Relaxed structures: Hf2MoPtSi2

Films of Hf2MoPtSi2 were cut with (010), (100) or (110) faces. Each has the bulk's composition, and bare surfaces. Indices refer to the conventional cell of the ordered crystal (Pmn21). The in-plane lattice was held at the bulk's, and all atoms relaxed.

Hf2MoPtSi2 (Pmn21), relaxed in r2SCAN+rVV10:
{"group": "Pmn2_1", "cell": {"a": 3.71, "b": 6.722, "c": 7.801}, "sites": [["Hf", "2a", 0, 0.2756, 0.1765], ["Hf", "2a", 0, 0.7871, 0.3265], ["Mo", "2a", 0, 0.8932, 0.9301], ["Pt", "2a", 0, 0.4079, 0.5649], ["Si", "2a", 0, 0.0216, 0.6295], ["Si", "2a", 0, 0.5142, 0.8724]]}

The (010) surface of Hf2MoPtSi2 (Pmn21), 13.4 Å film, relaxed in r2SCAN:
24
Lattice="7.8197 0 0 0 3.7198 0 0 0 26.1421" pbc="T T F"
Si 2.998 0 6.638
Mo 4.557 1.86 7.092
Hf 1.411 1.86 7.838
Hf 6.42 0 8.249
Pt 3.417 0 9.09
Si 4.892 1.86 9.586
Si 0.97 0 9.773
Pt 7.267 1.86 10.352
Hf 2.48 1.86 11.192
Hf 5.237 0 11.655
Mo 0.505 0 12.359
Si 6.767 1.86 12.937
Si 2.857 0 13.205
Mo 4.414 1.86 13.784
Hf 1.327 1.86 14.488
Hf 6.39 0 14.95
Pt 3.358 0 15.79
Si 4.88 1.86 16.369
Si 0.982 0 16.556
Pt 7.327 1.86 17.052
Hf 2.51 1.86 17.894
Hf 5.321 0 18.304
Mo 0.647 0 19.05
Si 6.907 1.86 19.504

The (010) surface of Hf2MoPtSi2 (Pmn21), 13.4 Å film, relaxed in PBEsol:
24
Lattice="7.7889 0 0 0 3.6883 0 0 0 26.1421" pbc="T T F"
Si 2.979 0 6.647
Mo 4.542 1.844 7.123
Hf 1.402 1.844 7.86
Hf 6.396 0 8.265
Pt 3.4 0 9.094
Si 4.873 1.844 9.607
Si 0.971 0 9.785
Pt 7.242 1.844 10.374
Hf 2.475 1.844 11.201
Hf 5.212 0 11.656
Mo 0.503 0 12.356
Si 6.738 1.844 12.942
Si 2.844 0 13.2
Mo 4.397 1.844 13.786
Hf 1.317 1.844 14.486
Hf 6.37 0 14.941
Pt 3.348 0 15.768
Si 4.866 1.844 16.357
Si 0.979 0 16.535
Pt 7.294 1.844 17.049
Hf 2.501 1.844 17.877
Hf 5.297 0 18.283
Mo 0.648 0 19.019
Si 6.873 1.844 19.496

The (010) surface of Hf2MoPtSi2 (Pmn21), 13.4 Å film, relaxed in r2SCAN+rVV10:
24
Lattice="7.8009 0 0 0 3.7099 0 0 0 26.1421" pbc="T T F"
Si 2.988 0 6.645
Mo 4.549 1.855 7.103
Hf 1.403 1.855 7.848
Hf 6.406 0 8.26
Pt 3.408 0 9.096
Si 4.88 1.855 9.596
Si 0.97 0 9.781
Pt 7.251 1.855 10.361
Hf 2.476 1.855 11.196
Hf 5.223 0 11.656
Mo 0.502 0 12.359
Si 6.749 1.855 12.938
Si 2.849 0 13.204
Mo 4.403 1.855 13.783
Hf 1.323 1.855 14.486
Hf 6.376 0 14.946
Pt 3.35 0 15.781
Si 4.871 1.855 16.362
Si 0.98 0 16.546
Pt 7.308 1.855 17.046
Hf 2.506 1.855 17.882
Hf 5.303 0 18.294
Mo 0.649 0 19.039
Si 6.888 1.855 19.497

The (100) surface of Hf2MoPtSi2 (Pmn21), 11.1 Å film, relaxed in r2SCAN:
36
Lattice="6.7393 0 0 0 7.8197 0 0 0 22.2226" pbc="T T F"
Si 3.456 4.889 6.318
Si 0.308 6.77 6.377
Hf 1.866 2.58 6.621
Mo 5.988 4.53 6.63
Pt 2.767 7.297 6.61
Hf 5.365 1.302 6.679
Mo 0.703 0.54 8.249
Pt 3.984 3.331 8.241
Si 3.261 0.98 8.349
Hf 1.443 5.252 8.336
Hf 4.865 6.405 8.289
Si 6.63 2.911 8.361
Mo 6.01 4.479 10.119
Si 3.469 4.901 10.144
Hf 5.29 1.377 10.198
Hf 1.861 2.551 10.195
Si 0.142 6.854 10.187
Pt 2.722 7.338 10.202
Si 6.597 2.944 12.035
Pt 4.018 3.428 12.021
Hf 1.449 5.287 12.024
Hf 4.878 6.461 12.027
Mo 0.729 0.57 12.103
Si 3.27 0.991 12.079
Hf 5.296 1.342 13.887
Hf 1.875 2.495 13.934
Si 3.478 4.89 13.874
Si 0.109 6.821 13.862
Mo 6.036 4.45 13.974
Pt 2.755 7.241 13.982
Hf 1.375 5.212 15.544
Mo 0.752 0.62 15.593
Pt 3.973 3.387 15.613
Hf 4.873 6.49 15.602
Si 6.431 2.86 15.846
Si 3.284 0.98 15.905

The (100) surface of Hf2MoPtSi2 (Pmn21), 11.1 Å film, relaxed in PBEsol:
36
Lattice="6.7153 0 0 0 7.7889 0 0 0 22.2226" pbc="T T F"
Si 3.455 4.878 6.341
Si 0.306 6.718 6.393
Hf 1.852 2.579 6.644
Pt 2.752 7.253 6.641
Hf 5.346 1.307 6.702
Mo 5.973 4.489 6.67
Mo 0.707 0.531 8.249
Pt 3.968 3.342 8.268
Hf 4.858 6.393 8.306
Si 3.255 0.992 8.365
Si 6.613 2.885 8.395
Hf 1.441 5.224 8.358
Mo 5.985 4.467 10.122
Hf 5.266 1.369 10.209
Hf 1.857 2.54 10.211
Si 3.455 4.887 10.154
Si 0.141 6.832 10.192
Pt 2.696 7.309 10.199
Si 6.575 2.938 12.03
Pt 4.02 3.414 12.024
Hf 1.45 5.264 12.014
Hf 4.858 6.434 12.011
Mo 0.731 0.572 12.1
Si 3.261 0.992 12.069
Si 0.103 6.779 13.827
Hf 5.274 1.33 13.865
Hf 1.858 2.499 13.917
Si 3.461 4.887 13.857
Mo 6.008 4.425 13.973
Pt 2.747 7.236 13.954
Hf 1.37 5.202 15.521
Mo 0.743 0.594 15.553
Pt 3.963 3.358 15.582
Hf 4.864 6.474 15.579
Si 6.409 2.824 15.83
Si 3.26 0.984 15.881

The (100) surface of Hf2MoPtSi2 (Pmn21), 11.1 Å film, relaxed in r2SCAN+rVV10:
36
Lattice="6.7223 0 0 0 7.8009 0 0 0 22.2226" pbc="T T F"
Si 3.445 4.881 6.323
Si 0.311 6.757 6.379
Hf 1.861 2.568 6.627
Mo 5.978 4.516 6.635
Pt 2.766 7.286 6.619
Hf 5.345 1.298 6.682
Pt 3.975 3.329 8.249
Mo 0.702 0.537 8.259
Hf 1.441 5.239 8.342
Hf 4.853 6.391 8.295
Si 3.255 0.981 8.362
Si 6.611 2.901 8.367
Mo 5.994 4.467 10.124
Si 3.459 4.891 10.146
Hf 5.276 1.371 10.201
Hf 1.857 2.545 10.197
Si 0.141 6.834 10.19
Pt 2.713 7.318 10.205
Si 6.581 2.934 12.033
Pt 4.009 3.417 12.017
Hf 1.446 5.271 12.021
Hf 4.865 6.445 12.025
Mo 0.728 0.566 12.099
Si 3.263 0.991 12.076
Hf 5.282 1.339 13.881
Hf 1.869 2.49 13.928
Si 3.467 4.881 13.861
Si 0.112 6.801 13.856
Mo 6.02 4.437 13.964
Pt 2.747 7.229 13.974
Hf 1.377 5.198 15.541
Mo 0.745 0.616 15.588
Pt 3.957 3.386 15.604
Hf 4.861 6.469 15.596
Si 6.411 2.857 15.844
Si 3.277 0.98 15.9

The (110) surface of Hf2MoPtSi2 (Pmn21), 9.7 Å film, relaxed in r2SCAN:
36
Lattice="7.8197 0 0 0 7.6977 0 0 0 22.5342" pbc="T T F"
Hf 6.437 1.862 6.809
Si 6.815 6.939 7.014
Si 1.076 3.074 7.093
Pt 3.484 2.568 7.194
Mo 4.469 7.662 7.724
Hf 1.311 0.481 7.951
Hf 5.322 4.808 8.096
Mo 0.447 5.323 8.192
Si 2.803 6.028 8.544
Si 4.935 2.093 9.014
Pt 7.38 2.76 9.197
Hf 2.46 3.472 9.626
Hf 6.482 7.559 9.667
Pt 3.316 0.658 10.177
Si 6.893 4.891 10.339
Mo 4.392 5.689 10.528
Si 0.963 1.318 10.568
Hf 1.391 6.268 10.947
Hf 5.301 2.88 11.587
Si 4.873 0.132 11.966
Mo 0.482 3.459 12.006
Si 2.983 4.257 12.196
Pt 7.226 0.792 12.357
Hf 2.572 1.588 12.867
Hf 6.37 5.675 12.908
Pt 3.47 6.388 13.337
Si 1.026 7.054 13.521
Si 6.713 3.119 13.99
Mo 4.357 3.824 14.342
Hf 1.412 4.34 14.438
Hf 5.221 0.969 14.583
Mo 0.559 1.485 14.81
Pt 7.394 6.579 15.34
Si 4.986 6.074 15.441
Si 2.905 2.209 15.52
Hf 2.528 7.285 15.726

The (110) surface of Hf2MoPtSi2 (Pmn21), 9.7 Å film, relaxed in PBEsol:
36
Lattice="7.7889 0 0 0 7.6616 0 0 0 22.5342" pbc="T T F"
Hf 6.406 1.865 6.839
Si 6.775 6.905 7.038
Si 1.084 3.07 7.118
Pt 3.466 2.511 7.217
Mo 4.448 7.63 7.734
Hf 1.302 0.473 7.976
Hf 5.298 4.775 8.114
Mo 0.431 5.293 8.219
Si 2.793 5.976 8.531
Si 4.925 2.094 9.045
Pt 7.362 2.75 9.213
Hf 2.455 3.444 9.639
Hf 6.464 7.524 9.679
Pt 3.304 0.638 10.171
Si 6.863 4.874 10.354
Mo 4.371 5.661 10.524
Si 0.964 1.308 10.576
Hf 1.39 6.243 10.939
Hf 5.285 2.862 11.595
Si 4.858 0.135 11.958
Mo 0.477 3.443 12.01
Si 2.968 4.231 12.18
Pt 7.199 0.805 12.363
Hf 2.569 1.581 12.855
Hf 6.35 5.661 12.895
Pt 3.467 6.354 13.321
Si 1.031 7.01 13.489
Si 6.687 3.129 14.004
Mo 4.325 3.811 14.315
Hf 1.404 4.329 14.42
Hf 5.196 0.97 14.558
Mo 0.554 1.474 14.8
Pt 7.361 6.594 15.318
Si 4.978 6.035 15.417
Si 2.88 2.2 15.496
Hf 2.512 7.24 15.695

The (110) surface of Hf2MoPtSi2 (Pmn21), 9.7 Å film, relaxed in r2SCAN+rVV10:
36
Lattice="7.8009 0 0 0 7.6781 0 0 0 22.5342" pbc="T T F"
Hf 6.419 1.867 6.814
Si 6.795 6.924 7.015
Si 1.078 3.069 7.096
Pt 3.482 2.568 7.201
Mo 4.452 7.648 7.725
Hf 1.309 0.484 7.958
Hf 5.308 4.792 8.099
Mo 0.444 5.311 8.194
Si 2.797 6.011 8.546
Si 4.926 2.092 9.023
Pt 7.364 2.754 9.203
Hf 2.453 3.462 9.633
Hf 6.467 7.543 9.668
Pt 3.309 0.655 10.178
Si 6.877 4.881 10.34
Mo 4.38 5.673 10.53
Si 0.961 1.313 10.57
Hf 1.389 6.252 10.947
Hf 5.289 2.872 11.587
Si 4.862 0.133 11.964
Mo 0.48 3.451 12.004
Si 2.976 4.244 12.194
Pt 7.209 0.791 12.356
Hf 2.567 1.582 12.866
Hf 6.354 5.662 12.902
Pt 3.463 6.37 13.331
Si 1.025 7.033 13.511
Si 6.697 3.114 13.988
Mo 4.344 3.813 14.34
Hf 1.407 4.332 14.435
Hf 5.209 0.963 14.577
Mo 0.552 1.476 14.809
Pt 7.382 6.556 15.333
Si 4.978 6.055 15.438
Si 2.894 2.201 15.519
Hf 2.518 7.257 15.72
